Relaxed structures: Nb2Cr2CN

A uniaxial stress strained Nb2Cr2CN along [100]. Positive strain is tensile. The atoms and the rest of the lattice relaxed, so that the only stress is the imposed one.

Nb2Cr2CN (P4mm), -1.5% uniaxial strain along [100], relaxed in r2SCAN (VASP):
{"group": "Pmm2", "cell": {"a": 3.001, "b": 3.062, "c": 7.32}, "sites": [["C", "1d", 0.5, 0.5, 0.1415], ["Cr", "1a", 0, 0, 0.5809], ["Cr", "1d", 0.5, 0.5, 0.4211], ["N", "1a", 0, 0, 0.8561], ["Nb", "1a", 0, 0, 0.1718], ["Nb", "1d", 0.5, 0.5, 0.8286]]}

Nb2Cr2CN (P4mm), -1.5% uniaxial strain along [100], relaxed in LDA (SIESTA):
{"group": "Pmm2", "cell": {"a": 2.98, "b": 3.045, "c": 7.187}, "sites": [["C", "1d", 0.5, 0.5, 0.1438], ["Cr", "1a", 0, 0, 0.5809], ["Cr", "1d", 0.5, 0.5, 0.4212], ["N", "1a", 0, 0, 0.8543], ["Nb", "1a", 0, 0, 0.1679], ["Nb", "1d", 0.5, 0.5, 0.832]]}

Nb2Cr2CN (P4mm), -3% uniaxial strain along [100], relaxed in r2SCAN (VASP):
{"group": "Pmm2", "cell": {"a": 2.955, "b": 3.079, "c": 7.337}, "sites": [["C", "1d", 0.5, 0.5, 0.1412], ["Cr", "1a", 0, 0, 0.5809], ["Cr", "1d", 0.5, 0.5, 0.4211], ["N", "1a", 0, 0, 0.8561], ["Nb", "1a", 0, 0, 0.1724], ["Nb", "1d", 0.5, 0.5, 0.8283]]}

Nb2Cr2CN (P4mm), -3% uniaxial strain along [100], relaxed in LDA (SIESTA):
{"group": "Pmm2", "cell": {"a": 2.935, "b": 3.068, "c": 7.197}, "sites": [["C", "1d", 0.5, 0.5, 0.1436], ["Cr", "1a", 0, 0, 0.5809], ["Cr", "1d", 0.5, 0.5, 0.4211], ["N", "1a", 0, 0, 0.8544], ["Nb", "1a", 0, 0, 0.1681], ["Nb", "1d", 0.5, 0.5, 0.8318]]}

Nb2Cr2CN (P4mm), -4.5% uniaxial strain along [100], relaxed in r2SCAN (VASP):
{"group": "Pmm2", "cell": {"a": 2.909, "b": 3.099, "c": 7.349}, "sites": [["C", "1d", 0.5, 0.5, 0.141], ["Cr", "1a", 0, 0, 0.5808], ["Cr", "1d", 0.5, 0.5, 0.4212], ["N", "1a", 0, 0, 0.8561], ["Nb", "1a", 0, 0, 0.1728], ["Nb", "1d", 0.5, 0.5, 0.828]]}

Nb2Cr2CN (P4mm), -4.5% uniaxial strain along [100], relaxed in PBEsol (VASP):
{"group": "Pmm2", "cell": {"a": 2.9, "b": 3.099, "c": 7.251}, "sites": [["C", "1d", 0.5, 0.5, 0.143], ["Cr", "1a", 0, 0, 0.5815], ["Cr", "1d", 0.5, 0.5, 0.4204], ["N", "1a", 0, 0, 0.855], ["Nb", "1a", 0, 0, 0.1681], ["Nb", "1d", 0.5, 0.5, 0.832]]}

Nb2Cr2CN (P4mm), -4.5% uniaxial strain along [100], relaxed in LDA (SIESTA):
{"group": "Pmm2", "cell": {"a": 2.889, "b": 3.091, "c": 7.205}, "sites": [["C", "1d", 0.5, 0.5, 0.1435], ["Cr", "1a", 0, 0, 0.5808], ["Cr", "1d", 0.5, 0.5, 0.4211], ["N", "1a", 0, 0, 0.8544], ["Nb", "1a", 0, 0, 0.1683], ["Nb", "1d", 0.5, 0.5, 0.8318]]}

Nb2Cr2CN (P4mm), -4.5% uniaxial strain along [100], other dimensions held, relaxed in r2SCAN (VASP):
{"group": "Pmm2", "cell": {"a": 2.909, "b": 3.046, "c": 7.298}, "sites": [["C", "1d", 0.5, 0.5, 0.1397], ["Cr", "1a", 0, 0, 0.581], ["Cr", "1d", 0.5, 0.5, 0.4209], ["N", "1a", 0, 0, 0.8572], ["Nb", "1a", 0, 0, 0.1735], ["Nb", "1d", 0.5, 0.5, 0.8276]]}

Nb2Cr2CN (P4mm), -4.5% uniaxial strain along [100], other dimensions held, relaxed in PBEsol (VASP):
{"group": "Pmm2", "cell": {"a": 2.9, "b": 3.037, "c": 7.214}, "sites": [["C", "1d", 0.5, 0.5, 0.1414], ["Cr", "1a", 0, 0, 0.5818], ["Cr", "1d", 0.5, 0.5, 0.42], ["N", "1a", 0, 0, 0.8562], ["Nb", "1a", 0, 0, 0.1696], ["Nb", "1d", 0.5, 0.5, 0.8309]]}

Nb2Cr2CN (P4mm), -4.5% uniaxial strain along [100], other dimensions held, relaxed in LDA (SIESTA):
{"group": "Pmm2", "cell": {"a": 2.889, "b": 3.025, "c": 7.17}, "sites": [["C", "1d", 0.5, 0.5, 0.1417], ["Cr", "1a", 0, 0, 0.5813], ["Cr", "1d", 0.5, 0.5, 0.4206], ["N", "1a", 0, 0, 0.8558], ["Nb", "1a", 0, 0, 0.17], ["Nb", "1d", 0.5, 0.5, 0.8307]]}
